Crystal record: Cu2Bi2ZrO4Se2 (I4/mmm)

The starting structure is a calculated one from the Alexandria database (agm002173146).

VASP relaxed the cell in r2SCAN+D3(BJ), with PBE PAW potentials (O, Cu, Se, Zr_sv, Bi_d), a 520 eV cutoff, Gaussian smearing of 0.02 eV. That geometry also served for the hybrid HSE06+D3(BJ) (VASP). A copy was also relaxed with rev-vdW-DF2 (VASP).

Computing times, on virtual CPUs of a shared Intel Xeon server
Method | k-points | One run
r2SCAN+D3(BJ) (VASP) | 6×6×6 | 2.5 min on 4 CPUs
rev-vdW-DF2 (VASP) | 6×6×6 | 3 min on 2 CPUs
r2SCAN+rVV10 (VASP) | 6×6×6 | 10 min on 2 CPUs
HLE17 (VASP) | 6×6×6 | 7.1 min on 2 CPUs
SCAN0 (VASP) | 4×4×4 | 21 min on 16 CPUs
HSE06+D3(BJ) (VASP) | 4×4×4 | 25 min on 16 CPUs
One run is the wall time to compute the 11-atom cell from scratch, at fixed geometry with those k-points, plus any analysis of its bands, orbitals and charges, which differs between methods. Semilocal runs correct the energies, forces and stresses of HSE06+D3(BJ) (VASP) for a coarse k-mesh, and a single run's time leaves them out.

A machine-learned potential finds that this structure, once disturbed, distorts and gains at least 11 meV per atom. Spin-orbit coupling is left out of the properties listed below, though the crystal holds Bi. The HSE06+D3(BJ) k-mesh is coarse, which can put its gap about 0.05 eV off.

{"space_group": "I4/mmm (No. 139)", "abc_angstrom": [3.76, 3.76, 23.632], "angles": [90, 90, 90], "sites": [["O", "8g", 0, 0.5, 0.0525], ["Cu", "4d", 0, 0.5, 0.25], ["Se", "4e", 0, 0, 0.1813], ["Zr", "2a", 0, 0, 0], ["Bi", "4e", 0, 0, 0.3918]]}

Property | Method and value
Band gap (eV) | r2SCAN+D3(BJ) gives 0.65, HSE06+D3(BJ) gives 1.21, rev-vdW-DF2 gives 0.38
Formation energy (eV/atom) | r2SCAN+D3(BJ) gives −1.555, rev-vdW-DF2 gives −1.495
Volume per atom (Å³) | r2SCAN+D3(BJ) gives 15.19, rev-vdW-DF2 gives 15.49
Harmonic-mean electron mass (m_e) | r2SCAN+D3(BJ) gives 0.223, rev-vdW-DF2 gives 0.193

In r2SCAN+D3(BJ) the gap is indirect; the valence edge is mainly Cu d and Se p. SCAN0 typically makes a semiconductor's gap 0.7 eV too wide. The hybrid SCAN0 in the program VASP disagrees on the band gap, giving 2.08 eV.